Relaxed structures: NaInS2

In NaInS2, every Na atom was replaced by Ag or Tl. Each began in the structure of NaInS2, and the atoms and the lattice relaxed within its symmetry.

NaInS2 (R-3m), relaxed in LDA (GPAW):
{"group": "R-3m", "cell": {"a": 3.759, "c": 19.548}, "sites": [["In", "3a", 0, 0, 0], ["Na", "3b", 0, 0, 0.5], ["S", "6c", 0, 0, 0.2593]]}

AgInS2 (R-3m), unstable to distortion according to a learned potential, relaxed in LDA (GPAW):
{"group": "R-3m", "cell": {"a": 3.728, "c": 18.474}, "sites": [["Ag", "3b", 0, 0, 0.5], ["In", "3a", 0, 0, 0], ["S", "6c", 0, 0, 0.2518]]}

TlInS2 (R-3m), relaxed in LDA (GPAW):
{"group": "R-3m", "cell": {"a": 3.805, "c": 21.584}, "sites": [["In", "3a", 0, 0, 0], ["S", "6c", 0, 0, 0.2671], ["Tl", "3b", 0, 0, 0.5]]}

AgInS2 (R-3m), held on the lattice of NaInS2, relaxed in PBEsol (VASP):
{"group": "R-3m", "cell": {"a": 3.8, "c": 19.891}, "sites": [["Ag", "3b", 0, 0, 0.5], ["In", "3a", 0, 0, 0], ["S", "6c", 0, 0, 0.2557]]}

AgInS2 (R-3m), held on the lattice of NaInS2, relaxed in LDA (GPAW):
{"group": "R-3m", "cell": {"a": 3.759, "c": 19.547}, "sites": [["Ag", "3b", 0, 0, 0.5], ["In", "3a", 0, 0, 0], ["S", "6c", 0, 0, 0.2543]]}
